Relaxed structures: Sr2MgZn

In Sr2MgZn, every Zn atom was replaced by Al, Ag or Au. Each began in the structure of Sr2MgZn, and the atoms and the lattice relaxed within its symmetry.

Sr2MgZn (R3m), relaxed in LDA (VASP) (doubtful: it relaxed to a cell whose proportions differ from the given one's by over 8%):
{"group": "R3m", "cell": {"a": 4.696, "c": 21.759}, "sites": [["Mg", "3a", 0, 0, 0.5754], ["Sr", "3a", 0, 0, 0.0002], ["Sr", "3a", 0, 0, 0.8165], ["Zn", "3a", 0, 0, 0.2417]]}

Sr2MgZn (R3m), relaxed in r2SCAN+SOC (our DFT code):
{"group": "R3m", "cell": {"a": 4.727, "c": 23.977}, "sites": [["Mg", "3a", 0, 0, 0.4246], ["Sr", "3a", 0, 0, 0.0004], ["Sr", "3a", 0, 0, 0.1827], ["Zn", "3a", 0, 0, 0.7584]]}

Sr2MgZn (R3m), relaxed in MS-B86bl (VASP):
{"group": "R3m", "cell": {"a": 4.755, "c": 24.565}, "sites": [["Mg", "3a", 0, 0, 0.5754], ["Sr", "3a", 0, 0, 0.817], ["Sr", "3a", 0, 0, 0.9998], ["Zn", "3a", 0, 0, 0.2415]]}

Sr2MgAl (R3m), unstable to distortion according to a learned potential, relaxed in PBEsol (our DFT code):
{"group": "R3m", "cell": {"a": 4.923, "c": 21.236}, "sites": [["Al", "3a", 0, 0, 0.7603], ["Mg", "3a", 0, 0, 0.4234], ["Sr", "3a", 0, 0, 0.1839], ["Sr", "3a", 0, 0, 0.9987]]}

Sr2MgAl (R3m), unstable to distortion according to a learned potential, relaxed in r2SCAN+SOC (our DFT code):
{"group": "R3m", "cell": {"a": 4.916, "c": 22.824}, "sites": [["Al", "3a", 0, 0, 0.7596], ["Mg", "3a", 0, 0, 0.4239], ["Sr", "3a", 0, 0, 0.0012], ["Sr", "3a", 0, 0, 0.1815]]}

Sr2MgAl (R3m), unstable to distortion according to a learned potential, relaxed in HSE06 (our DFT code):
{"group": "R3m", "cell": {"a": 4.94, "c": 22.553}, "sites": [["Al", "3a", 0, 0, 0.7596], ["Mg", "3a", 0, 0, 0.4239], ["Sr", "3a", 0, 0, 0.0013], ["Sr", "3a", 0, 0, 0.1814]]}

Sr2MgAg (R3m), relaxed in PBEsol (our DFT code) (doubtful: two programs disagree under PBEsol):
{"group": "R3m", "cell": {"a": 4.708, "c": 23.165}, "sites": [["Ag", "3a", 0, 0, 0.2412], ["Mg", "3a", 0, 0, 0.5756], ["Sr", "3a", 0, 0, 0.0005], ["Sr", "3a", 0, 0, 0.8166]]}

Sr2MgAg (R3m), relaxed in LDA (VASP):
{"group": "R3m", "cell": {"a": 4.65, "c": 22.571}, "sites": [["Ag", "3a", 0, 0, 0.2411], ["Mg", "3a", 0, 0, 0.5756], ["Sr", "3a", 0, 0, 0.0007], ["Sr", "3a", 0, 0, 0.8164]]}

Sr2MgAg (R3m), relaxed in r2SCAN+SOC (our DFT code):
{"group": "R3m", "cell": {"a": 4.735, "c": 24.019}, "sites": [["Ag", "3a", 0, 0, 0.2413], ["Mg", "3a", 0, 0, 0.5755], ["Sr", "3a", 0, 0, 0.0003], ["Sr", "3a", 0, 0, 0.8168]]}

Sr2MgAg (R3m), relaxed in HSE06 (our DFT code):
{"group": "R3m", "cell": {"a": 4.84, "c": 23.435}, "sites": [["Ag", "3a", 0, 0, 0.7587], ["Mg", "3a", 0, 0, 0.4245], ["Sr", "3a", 0, 0, 0.0006], ["Sr", "3a", 0, 0, 0.1824]]}

Sr2MgAu (R3m), relaxed in PBEsol (our DFT code) (doubtful: two programs disagree under PBEsol):
{"group": "R3m", "cell": {"a": 4.643, "c": 23.108}, "sites": [["Au", "3a", 0, 0, 0.7586], ["Mg", "3a", 0, 0, 0.4246], ["Sr", "3a", 0, 0, 0.0013], ["Sr", "3a", 0, 0, 0.1818]]}

Sr2MgAu (R3m), relaxed in LDA (VASP):
{"group": "R3m", "cell": {"a": 4.592, "c": 22.57}, "sites": [["Au", "3a", 0, 0, 0.2414], ["Mg", "3a", 0, 0, 0.5755], ["Sr", "3a", 0, 0, 0.8179], ["Sr", "3a", 0, 0, 0.9991]]}

Sr2MgAu (R3m), relaxed in r2SCAN+SOC (our DFT code):
{"group": "R3m", "cell": {"a": 4.648, "c": 23.889}, "sites": [["Au", "3a", 0, 0, 0.7585], ["Mg", "3a", 0, 0, 0.4246], ["Sr", "3a", 0, 0, 0.002], ["Sr", "3a", 0, 0, 0.1811]]}

Sr2MgAu (R3m), relaxed in MS-B86bl (VASP):
{"group": "R3m", "cell": {"a": 4.693, "c": 24.281}, "sites": [["Au", "3a", 0, 0, 0.2415], ["Mg", "3a", 0, 0, 0.5754], ["Sr", "3a", 0, 0, 0.8188], ["Sr", "3a", 0, 0, 0.9981]]}

Sr2MgAu (R3m), relaxed in HSE06 (our DFT code):
{"group": "R3m", "cell": {"a": 4.712, "c": 23.716}, "sites": [["Au", "3a", 0, 0, 0.2416], ["Mg", "3a", 0, 0, 0.5754], ["Sr", "3a", 0, 0, 0.8187], ["Sr", "3a", 0, 0, 0.9982]]}

Sr2MgAl (R3m), held on the lattice of Sr2MgZn, relaxed in r2SCAN (our DFT code):
{"group": "R3m", "cell": {"a": 4.727, "c": 23.997}, "sites": [["Al", "3a", 0, 0, 0.241], ["Mg", "3a", 0, 0, 0.5757], ["Sr", "3a", 0, 0, 0.8184], ["Sr", "3a", 0, 0, 0.9987]]}

Sr2MgAl (R3m), held on the lattice of Sr2MgZn, relaxed in PBEsol (our DFT code):
{"group": "R3m", "cell": {"a": 4.704, "c": 23.042}, "sites": [["Al", "3a", 0, 0, 0.2407], ["Mg", "3a", 0, 0, 0.5759], ["Sr", "3a", 0, 0, 0.0004], ["Sr", "3a", 0, 0, 0.8168]]}

Sr2MgAl (R3m), held on the lattice of Sr2MgZn, relaxed in LDA (VASP) (doubtful: it relaxed to a cell whose proportions differ from the given one's by over 8%):
{"group": "R3m", "cell": {"a": 4.696, "c": 21.765}, "sites": [["Al", "3a", 0, 0, 0.7596], ["Mg", "3a", 0, 0, 0.4239], ["Sr", "3a", 0, 0, 0.1848], ["Sr", "3a", 0, 0, 0.9979]]}

Sr2MgAl (R3m), held on the lattice of Sr2MgZn, relaxed in r2SCAN+SOC (our DFT code):
{"group": "R3m", "cell": {"a": 4.728, "c": 23.965}, "sites": [["Al", "3a", 0, 0, 0.759], ["Mg", "3a", 0, 0, 0.4243], ["Sr", "3a", 0, 0, 0.0011], ["Sr", "3a", 0, 0, 0.1817]]}

Sr2MgAl (R3m), held on the lattice of Sr2MgZn, relaxed in HSE06 (our DFT code):
{"group": "R3m", "cell": {"a": 4.853, "c": 23.215}, "sites": [["Al", "3a", 0, 0, 0.2408], ["Mg", "3a", 0, 0, 0.5758], ["Sr", "3a", 0, 0, 0.8189], ["Sr", "3a", 0, 0, 0.9983]]}
